Relaxed structures: C28H20F4N6

Hydrostatic pressure was applied to C28H20F4N6. The atoms and the lattice relaxed at each pressure.

C28H20F4N6 (P21/m), relaxed in rVV10 (our DFT code) (doubtful):
{"group": "P2_1/m", "cell": {"a": 6.614, "b": 22.882, "c": 8.214, "beta": 110.71}, "sites": [["C", "4f", 0.1464, 0.0926, 0.42], ["C", "4f", 0.1943, 0.7199, 0.0951], ["C", "4f", 0.2001, 0.1858, 0.5915], ["C", "4f", 0.2021, 0.1256, 0.5878], ["C", "4f", 0.2183, 0.5884, 0.1005], ["C", "4f", 0.2508, 0.2185, 0.7489], ["C", "4f", 0.251, 0.0941, 0.7493], ["C", "4f", 0.2535, 0.6858, 0.2497], ["C", "4f", 0.2535, 0.6233, 0.2498], ["C", "4f", 0.2864, 0.5886, 0.3992], ["C", "4f", 0.2986, 0.1256, 0.9107], ["C", "4f", 0.3012, 0.1858, 0.9065], ["C", "4f", 0.3121, 0.7199, 0.4042], ["C", "4f", 0.3532, 0.0928, 0.0788], ["F", "4f", 0.1308, 0.6921, 0.9385], ["F", "4f", 0.3746, 0.6922, 0.5609], ["H", "4f", 0.0066, 0.0639, 0.4002], ["H", "4f", 0.1047, 0.1227, 0.3095], ["H", "4f", 0.1568, 0.2083, 0.4671], ["H", "4f", 0.2189, 0.0649, 0.0811], ["H", "4f", 0.2433, 0.0115, 0.6422], ["H", "4f", 0.2572, 0.0116, 0.8567], ["H", "4f", 0.2809, 0.0648, 0.417], ["H", "4f", 0.3441, 0.2084, 0.0308], ["H", "4f", 0.3938, 0.123, 0.1891], ["H", "4f", 0.4937, 0.0642, 0.0993], ["N", "4f", 0.194, 0.5544, 0.9886], ["N", "4f", 0.25, 0.0356, 0.7493], ["N", "4f", 0.3095, 0.5549, 0.5114]]}

C28H20F4N6 (P21/m), relaxed in LDA (CP2K):
{"group": "P2_1/m", "cell": {"a": 6.351, "b": 22.4, "c": 8.135, "beta": 109.47}, "sites": [["C", "4f", 0.1535, 0.0905, 0.4235], ["C", "4f", 0.1945, 0.7195, 0.0958], ["C", "4f", 0.2024, 0.1851, 0.5922], ["C", "4f", 0.2052, 0.1241, 0.5882], ["C", "4f", 0.2228, 0.587, 0.1021], ["C", "4f", 0.2504, 0.0923, 0.7487], ["C", "4f", 0.2509, 0.2182, 0.7483], ["C", "4f", 0.2549, 0.6855, 0.2496], ["C", "4f", 0.255, 0.6222, 0.2497], ["C", "4f", 0.2838, 0.5873, 0.3975], ["C", "4f", 0.2951, 0.1244, 0.9089], ["C", "4f", 0.2984, 0.1853, 0.9046], ["C", "4f", 0.315, 0.7195, 0.4035], ["C", "4f", 0.3452, 0.0909, 0.0737], ["F", "4f", 0.1304, 0.6913, 0.9415], ["F", "4f", 0.3783, 0.6914, 0.5578], ["H", "4f", 0.0093, 0.0608, 0.4062], ["H", "4f", 0.1107, 0.1206, 0.3104], ["H", "4f", 0.1603, 0.2083, 0.4675], ["H", "4f", 0.2044, 0.0623, 0.0757], ["H", "4f", 0.2495, 0.0081, 0.6415], ["H", "4f", 0.2512, 0.0083, 0.8576], ["H", "4f", 0.2943, 0.0621, 0.4204], ["H", "4f", 0.34, 0.2086, 0.029], ["H", "4f", 0.3864, 0.121, 0.1864], ["H", "4f", 0.49, 0.0612, 0.0923], ["N", "4f", 0.1994, 0.5526, 0.9895], ["N", "4f", 0.2499, 0.0333, 0.7493], ["N", "4f", 0.305, 0.5532, 0.5106]]}

C28H20F4N6 (P21/m), at 1.5 GPa, relaxed in rVV10 (our DFT code) (doubtful):
{"group": "P2_1/m", "cell": {"a": 6.34, "b": 22.837, "c": 7.985, "beta": 112.29}, "sites": [["C", "4f", 0.126, 0.0925, 0.4056], ["C", "4f", 0.1902, 0.7198, 0.0889], ["C", "4f", 0.1904, 0.1858, 0.5831], ["C", "4f", 0.193, 0.1256, 0.5796], ["C", "4f", 0.2107, 0.5876, 0.0969], ["C", "4f", 0.2503, 0.2185, 0.7467], ["C", "4f", 0.2504, 0.0943, 0.7478], ["C", "4f", 0.2548, 0.6859, 0.2496], ["C", "4f", 0.2556, 0.6235, 0.2501], ["C", "4f", 0.297, 0.5881, 0.4039], ["C", "4f", 0.307, 0.1259, 0.9154], ["C", "4f", 0.3094, 0.1861, 0.9108], ["C", "4f", 0.3181, 0.7199, 0.4103], ["C", "4f", 0.3716, 0.0933, 0.0899], ["F", "4f", 0.1229, 0.692, 0.926], ["F", "4f", 0.3833, 0.6921, 0.5731], ["H", "4f", 0.0294, 0.5671, 0.618], ["H", "4f", 0.0908, 0.1225, 0.2916], ["H", "4f", 0.1392, 0.2084, 0.4536], ["H", "4f", 0.2386, 0.0624, 0.09], ["H", "4f", 0.2422, 0.0117, 0.6383], ["H", "4f", 0.2579, 0.0121, 0.8599], ["H", "4f", 0.2584, 0.0616, 0.4049], ["H", "4f", 0.3595, 0.2088, 0.0399], ["H", "4f", 0.4054, 0.1236, 0.2031], ["H", "4f", 0.4728, 0.5676, 0.8845], ["N", "4f", 0.1795, 0.5516, 0.9858], ["N", "4f", 0.2495, 0.0359, 0.7486], ["N", "4f", 0.3263, 0.5527, 0.5164]]}

C28H20F4N6 (P21/m), at 1.5 GPa, relaxed in r2SCAN+D3(BJ) (our DFT code):
{"group": "P2_1/m", "cell": {"a": 6.3, "b": 22.715, "c": 7.97, "beta": 111.98}, "sites": [["C", "4f", 0.1269, 0.0925, 0.4074], ["C", "4f", 0.1911, 0.7199, 0.0894], ["C", "4f", 0.1916, 0.1858, 0.5836], ["C", "4f", 0.1938, 0.1257, 0.5801], ["C", "4f", 0.2115, 0.5878, 0.0974], ["C", "4f", 0.2509, 0.2186, 0.7461], ["C", "4f", 0.2512, 0.0944, 0.7473], ["C", "4f", 0.2566, 0.6861, 0.2493], ["C", "4f", 0.2576, 0.6237, 0.2498], ["C", "4f", 0.2984, 0.5884, 0.403], ["C", "4f", 0.3074, 0.126, 0.9139], ["C", "4f", 0.3096, 0.1861, 0.9092], ["C", "4f", 0.3204, 0.7199, 0.4092], ["C", "4f", 0.3707, 0.0932, 0.0871], ["F", "4f", 0.1232, 0.6924, 0.9292], ["F", "4f", 0.3858, 0.6925, 0.5693], ["H", "4f", 0.0283, 0.5672, 0.6152], ["H", "4f", 0.0922, 0.1223, 0.2939], ["H", "4f", 0.1412, 0.2083, 0.455], ["H", "4f", 0.2377, 0.0625, 0.0868], ["H", "4f", 0.2411, 0.0122, 0.6381], ["H", "4f", 0.259, 0.0615, 0.4067], ["H", "4f", 0.2602, 0.0126, 0.8591], ["H", "4f", 0.3588, 0.2088, 0.0374], ["H", "4f", 0.4039, 0.1233, 0.1998], ["H", "4f", 0.474, 0.5677, 0.8881], ["N", "4f", 0.1791, 0.5522, 0.9862], ["N", "4f", 0.25, 0.0361, 0.748], ["N", "4f", 0.3273, 0.5535, 0.5157]]}

C28H20F4N6 (P21/m), at 3 GPa, relaxed in rVV10 (our DFT code) (doubtful):
{"group": "P2_1/m", "cell": {"a": 6.155, "b": 22.75, "c": 7.845, "beta": 112.72}, "sites": [["C", "4f", 0.0053, 0.1858, 0.749], ["C", "4f", 0.0061, 0.1234, 0.7486], ["C", "4f", 0.0904, 0.7198, 0.4147], ["C", "4f", 0.0996, 0.2198, 0.9129], ["C", "4f", 0.1019, 0.5874, 0.4075], ["C", "4f", 0.1101, 0.0869, 0.9037], ["C", "4f", 0.2861, 0.5933, 0.9039], ["C", "4f", 0.2867, 0.0926, 0.3977], ["C", "4f", 0.3901, 0.1255, 0.5755], ["C", "4f", 0.3923, 0.6258, 0.0821], ["C", "4f", 0.3961, 0.1859, 0.5788], ["C", "4f", 0.3994, 0.6861, 0.0866], ["C", "4f", 0.4978, 0.2185, 0.7458], ["C", "4f", 0.4988, 0.0942, 0.7469], ["F", "4f", 0.1882, 0.692, 0.5808], ["F", "4f", 0.195, 0.1919, 0.0791], ["H", "4f", 0.1615, 0.5592, 0.9064], ["H", "4f", 0.1629, 0.0582, 0.3999], ["H", "4f", 0.1942, 0.6235, 0.7909], ["H", "4f", 0.1944, 0.1225, 0.284], ["H", "4f", 0.3196, 0.2085, 0.4467], ["H", "4f", 0.3223, 0.7089, 0.9549], ["H", "4f", 0.3957, 0.0115, 0.6355], ["H", "4f", 0.3963, 0.5119, 0.1391], ["H", "4f", 0.4247, 0.5715, 0.872], ["H", "4f", 0.4273, 0.0713, 0.3673], ["N", "4f", 0.1798, 0.5507, 0.5187], ["N", "4f", 0.1854, 0.0496, 0.0133], ["N", "4f", 0.4995, 0.5357, 0.2526]]}

C28H20F4N6 (P21/m), at 3 GPa, relaxed in HSE06+D3(BJ) (VASP):
{"group": "P2_1/m", "cell": {"a": 6.117, "b": 22.571, "c": 7.837, "beta": 112.68}, "sites": [["C", "4f", 0.1172, 0.0927, 0.4017], ["C", "4f", 0.1853, 0.186, 0.5815], ["C", "4f", 0.1866, 0.7198, 0.0873], ["C", "4f", 0.1886, 0.1258, 0.5778], ["C", "4f", 0.2068, 0.5869, 0.096], ["C", "4f", 0.249, 0.2187, 0.7479], ["C", "4f", 0.2495, 0.0943, 0.7485], ["C", "4f", 0.2548, 0.6858, 0.2501], ["C", "4f", 0.2553, 0.6234, 0.2504], ["C", "4f", 0.3005, 0.5873, 0.4053], ["C", "4f", 0.3099, 0.126, 0.9189], ["C", "4f", 0.3125, 0.1861, 0.9146], ["C", "4f", 0.3221, 0.7198, 0.4129], ["C", "4f", 0.3792, 0.0931, 0.0952], ["F", "4f", 0.117, 0.6922, 0.9232], ["F", "4f", 0.39, 0.6923, 0.5771], ["H", "4f", 0.0486, 0.5695, 0.6251], ["H", "4f", 0.0893, 0.1227, 0.2874], ["H", "4f", 0.131, 0.2087, 0.4503], ["H", "4f", 0.2405, 0.0121, 0.637], ["H", "4f", 0.2471, 0.0605, 0.0937], ["H", "4f", 0.2483, 0.0598, 0.4031], ["H", "4f", 0.2591, 0.0123, 0.8617], ["H", "4f", 0.3659, 0.2089, 0.0456], ["H", "4f", 0.4074, 0.1232, 0.2091], ["H", "4f", 0.4557, 0.5694, 0.8774], ["N", "4f", 0.1737, 0.5503, 0.9855], ["N", "4f", 0.2491, 0.0361, 0.749], ["N", "4f", 0.3315, 0.551, 0.5167]]}

C28H20F4N6 (P21/m), at 3 GPa, relaxed in LDA (CP2K):
{"group": "P2_1/m", "cell": {"a": 5.971, "b": 22.412, "c": 7.717, "beta": 112.28}, "sites": [["C", "4f", 0.0036, 0.1858, 0.7496], ["C", "4f", 0.0039, 0.1229, 0.7493], ["C", "4f", 0.0907, 0.7196, 0.4152], ["C", "4f", 0.097, 0.2196, 0.9145], ["C", "4f", 0.107, 0.5868, 0.406], ["C", "4f", 0.1125, 0.0865, 0.9039], ["C", "4f", 0.2836, 0.592, 0.9038], ["C", "4f", 0.2844, 0.0915, 0.3996], ["C", "4f", 0.3888, 0.125, 0.5757], ["C", "4f", 0.39, 0.6252, 0.0803], ["C", "4f", 0.3961, 0.1858, 0.5793], ["C", "4f", 0.3983, 0.6859, 0.0847], ["C", "4f", 0.4984, 0.2185, 0.7471], ["C", "4f", 0.4993, 0.0935, 0.7479], ["F", "4f", 0.1862, 0.6914, 0.5806], ["F", "4f", 0.191, 0.1915, 0.0802], ["H", "4f", 0.1505, 0.5584, 0.9066], ["H", "4f", 0.1518, 0.0577, 0.4019], ["H", "4f", 0.1949, 0.6219, 0.7857], ["H", "4f", 0.1954, 0.1212, 0.2809], ["H", "4f", 0.3189, 0.2089, 0.4453], ["H", "4f", 0.3206, 0.7092, 0.951], ["H", "4f", 0.3879, 0.0099, 0.6348], ["H", "4f", 0.3886, 0.5101, 0.137], ["H", "4f", 0.4267, 0.5679, 0.8754], ["H", "4f", 0.429, 0.0678, 0.3722], ["N", "4f", 0.1878, 0.5499, 0.519], ["N", "4f", 0.1919, 0.0491, 0.0158], ["N", "4f", 0.4997, 0.5348, 0.2517]]}
